Relaxed structures: Si3N4

In Si3N4, one N atom in 16 was replaced by C, O or Se. All runs used one cell of 28 atoms, in which the atoms and the lattice relaxed.

Se substituting for N in Si3N4 (I-43d), 1 in 16, relaxed in PBE (GPAW):
{"group": "R3", "cell": {"a": 9.423, "c": 11.411}, "sites": [["N", "3a", 0, 0, 0.2171], ["N", "3a", 0, 0, 0.468], ["N", "3a", 0, 0, 0.973], ["N", "9b", 0.0078, 0.4663, 0.514], ["N", "9b", 0.0083, 0.5397, 0.2562], ["N", "9b", 0.021, 0.5453, 0.7619], ["N", "9b", 0.0316, 0.4825, 0.0108], ["Se", "3a", 0, 0, 0.7225], ["Si", "9b", 0.0409, 0.8332, 0.4594], ["Si", "9b", 0.048, 0.2041, 0.2083], ["Si", "9b", 0.0507, 0.8415, 0.9578], ["Si", "9b", 0.0535, 0.2608, 0.7048]]}
